Relaxed structures: ZrRh5

In ZrRh5, a fraction x of the Zr atoms was replaced by Sc. Every composition used one cell of 12 atoms with 2 of these sites, and the atoms and the lattice relaxed.

ZrRh5 (P2/m), relaxed in r2SCAN:
{"group": "P2/m", "cell": {"a": 3.878, "b": 3.879, "c": 6.195, "beta": 108.22}, "sites": [["Rh", "1e", 0.5, 0.5, 0], ["Rh", "2m", 0.3321, 0, 0.6642], ["Rh", "2n", 0.1726, 0.5, 0.3453], ["Zr", "1a", 0, 0, 0]]}

ZrRh5 (P2/m), relaxed in PBEsol:
{"group": "P2/m", "cell": {"a": 3.857, "b": 3.853, "c": 6.157, "beta": 108.24}, "sites": [["Rh", "1e", 0.5, 0.5, 0], ["Rh", "2m", 0.3314, 0, 0.6629], ["Rh", "2n", 0.1723, 0.5, 0.3445], ["Zr", "1a", 0, 0, 0]]}

ZrRh5 (P2/m), relaxed in HSE06:
{"group": "P2/m", "cell": {"a": 3.862, "b": 3.869, "c": 6.15, "beta": 108.27}, "sites": [["Rh", "1e", 0.5, 0.5, 0], ["Rh", "2m", 0.3338, 0, 0.6671], ["Rh", "2n", 0.1722, 0.5, 0.3442], ["Zr", "1a", 0, 0, 0]]}

ZrRh5 (P2/m), relaxed in HSEsol:
{"group": "P2/m", "cell": {"a": 3.832, "b": 3.838, "c": 6.101, "beta": 108.28}, "sites": [["Rh", "1e", 0.5, 0.5, 0], ["Rh", "2m", 0.3334, 0, 0.6663], ["Rh", "2n", 0.1723, 0.5, 0.3442], ["Zr", "1a", 0, 0, 0]]}

ZrScRh10 (C2/m), relaxed in PBEsol:
{"group": "C2/m", "cell": {"a": 7.678, "b": 7.662, "c": 6.164, "beta": 108.14}, "sites": [["Rh", "4e", 0.25, 0.25, 0], ["Rh", "4i", 0.1649, 0.5, 0.6577], ["Rh", "4i", 0.165, 0, 0.6614], ["Rh", "8j", 0.0859, 0.2498, 0.3438], ["Sc", "2a", 0, 0, 0], ["Zr", "2b", 0, 0.5, 0]]}

ZrScRh10 (C2/m), relaxed in HSE06:
{"group": "C2/m", "cell": {"a": 7.69, "b": 7.693, "c": 6.162, "beta": 108.21}, "sites": [["Rh", "4e", 0.25, 0.25, 0], ["Rh", "4i", 0.1655, 0, 0.6653], ["Rh", "4i", 0.1657, 0.5, 0.6613], ["Rh", "8j", 0.0859, 0.2497, 0.3442], ["Sc", "2a", 0, 0, 0], ["Zr", "2b", 0, 0.5, 0]]}

ZrScRh10 (C2/m), relaxed in HSEsol:
{"group": "C2/m", "cell": {"a": 7.63, "b": 7.629, "c": 6.112, "beta": 108.21}, "sites": [["Rh", "4e", 0.25, 0.25, 0], ["Rh", "4i", 0.1652, 0, 0.6647], ["Rh", "4i", 0.1656, 0.5, 0.6603], ["Rh", "8j", 0.0858, 0.2495, 0.344], ["Sc", "2a", 0, 0, 0], ["Zr", "2b", 0, 0.5, 0]]}

ScRh5 (Cmmm), relaxed in r2SCAN:
{"group": "Cmmm", "cell": {"a": 3.849, "b": 11.79, "c": 3.83}, "sites": [["Rh", "2c", 0, 0.5, 0.5], ["Rh", "4i", 0, 0.3291, 0], ["Rh", "4j", 0, 0.1717, 0.5], ["Sc", "2a", 0, 0, 0]]}

ScRh5 (Cmmm), relaxed in PBEsol:
{"group": "Cmmm", "cell": {"a": 3.825, "b": 11.721, "c": 3.807}, "sites": [["Rh", "2c", 0, 0.5, 0.5], ["Rh", "4i", 0, 0.3286, 0], ["Rh", "4j", 0, 0.1714, 0.5], ["Sc", "2a", 0, 0, 0]]}

ScRh5 (started in Cmmm), relaxed in HSE06:
{"group": "P2/m", "cell": {"a": 3.833, "b": 3.822, "c": 6.167, "beta": 108.09}, "sites": [["Rh", "1e", 0.5, 0.5, 0], ["Rh", "2m", 0.3305, 0, 0.6606], ["Rh", "2n", 0.1723, 0.5, 0.3437], ["Sc", "1a", 0, 0, 0]]}

ScRh5 (started in Cmmm), relaxed in HSEsol:
{"group": "P2/m", "cell": {"a": 3.801, "b": 3.79, "c": 6.114, "beta": 108.1}, "sites": [["Rh", "1e", 0.5, 0.5, 0], ["Rh", "2m", 0.3301, 0, 0.6598], ["Rh", "2n", 0.1721, 0.5, 0.3432], ["Sc", "1a", 0, 0, 0]]}
